CdNi2Ga (P4/mmm)

This crystal was derived from MgNi2Ga (P4/mmm) by replacing Mg by Cd.

We optimised the atoms and lattice with plane-wave r2SCAN, keeping the symmetry. For comparison we relaxed it with the hybrid HSE06.

Computing times, on virtual CPUs of a shared AMD EPYC server
Method | k-points | One run
r2SCAN | 12×12×6 | 24 s on 1 CPU
r2SCAN+rVV10 | 12×12×6 | 23 s on 1 CPU
HSE06 | 10×10×5 | 48 s on 2 CPUs
One run is the wall time to compute the 4-atom cell from scratch, at fixed geometry with those k-points, plus any analysis of its bands, orbitals and charges, which differs between methods.

The properties listed below are for a state with no moment on Ni. The plasma energy is the unscreened one, from the bands' slopes on the Fermi surface, which was sampled on a fine grid of its own, and not on the k-mesh. It is not the plasmon's energy, which is shifted by transitions between bands. Among metals that have been measured, Drude fits to optical data mostly come within 10% of such values for simple and noble metals. They are up to about 40% lower for transition metals and their compounds, and lower still for strongly correlated ones. The mean over directions is a root mean square. The resistivity is only the part that phonons cause in a perfect, ordered crystal, by the Boltzmann equation with harmonic phonons and no thermal expansion. In tests, half of 74 compounds measured 1.1 to 2 times r2SCAN's value, or 1.2 to 2.1 times PBEsol's, in part from their defects. A quarter measured more, carbides often several times as much, and a few about a third less than was computed. The mean over directions is the inverse of the mean conductivity, and is near a polycrystal's value. HSE06 tends to make a metal's bands too wide and its moments too large, so a GGA is often nearer to measurement.

The crystal is tetragonal (P4/mmm). Its primitive cell in fractional coordinates:
a, b, c = 2.866, 2.866, 6.483 Å; α, β, γ = 90°, 90°, 90°
Cd 0 0 0
Ni 0.5 0.5 0.2881
Ni 0.5 0.5 0.7119
Ga 0 0 0.5

Method | Formation energy (eV/atom) | Volume per atom (Å³) | Resistivity from phonons at 300 K (mean over directions), in μΩ cm | Drude plasma energy (mean over directions), in eV
r2SCAN | −0.196 | 13.32 | 8.62 | 6.27
HSE06 | −0.255 | 13.44 | n/a | n/a

It has no band gap in r2SCAN, and the states at the Fermi level are mainly Ni d. It has none in HSE06 either.

At 0 K, r2SCAN finds no imaginary vibration in a supercell of 128 atoms.